Crystal record: BaMg2Au3 (P4/mmm)

BaMg2Au3 was modelled from CaMg2Au3 (P4/mmm) by replacing Ca by Ba.

We optimised the atoms and lattice with plane-wave r2SCAN in our DFT code, keeping the symmetry. For comparison we relaxed it with the hybrid HSE06 (our DFT code), PBEsol (our DFT code) and the machine-learned potential PET-OMat-S.

Computing times, on virtual CPUs of a shared AMD EPYC server
Method | k-points | One run
r2SCAN (our DFT code) | 11×11×4 | 36 s on 1 CPU
r2SCAN (VASP) | 11×11×4 | not given
PBEsol (our DFT code) | 11×11×4 | 32 s on 1 CPU
r2SCAN+rVV10 (our DFT code) | 11×11×4 | 26 s on 1 CPU
MVS (VASP) | 11×11×4 | not given
HSE06 (our DFT code) | 9×9×3 | 29 s on 4 CPUs
PET-OMat-S | n/a | under 1 s on 1 CPU
One run is the wall time to compute the 6-atom cell from scratch, at fixed geometry with those k-points, plus any analysis of its bands, orbitals and charges, which differs between methods.

HSE06 tends to make a metal's bands too wide and its moments too large, so a GGA is often nearer to measurement. The density of states is a broadened average over interpolated bands, and can be 20% or more from the value at the Fermi level itself.

The crystal is tetragonal (P4/mmm). Its primitive cell in fractional coordinates:
a, b, c = 3.471, 3.471, 10.755 Å; α, β, γ = 90°, 90°, 90°
Mg 0 0 0.3547
Mg 0 0 0.6453
Ba 0 0 0
Au 0.5 0.5 0.5
Au 0.5 0.5 0.2244
Au 0.5 0.5 0.7756

Formation energy (eV/atom): r2SCAN gives −0.580, HSE06 gives −0.524, PBEsol gives −0.555, PET-OMat-S gives −0.560
Volume per atom (Å³): r2SCAN gives 21.60, HSE06 gives 21.93, PBEsol gives 21.01, PET-OMat-S gives 22.34
Bulk modulus (GPa): PBEsol gives 66, PET-OMat-S gives 53
Density of states at E_F (states/eV per atom): r2SCAN gives 0.40, HSE06 gives 0.40, PBEsol gives 0.41
Shear modulus (GPa): PBEsol gives 28, PET-OMat-S gives 20
Debye temperature from elasticity (K): PBEsol gives 199, PET-OMat-S gives 172
Highest phonon at Γ (cm⁻¹): PBEsol gives 248, PET-OMat-S gives 222

It has no band gap in r2SCAN. It has none in HSE06 either. With 15×15×5 k-points in place of 11×11×4, r2SCAN gives a density of states at E_F of 0.44 states/eV per atom.

At 0 K, PBEsol finds no imaginary vibration at the zone centre, though PET-OMat-S finds a vibration that is very soft or unstable.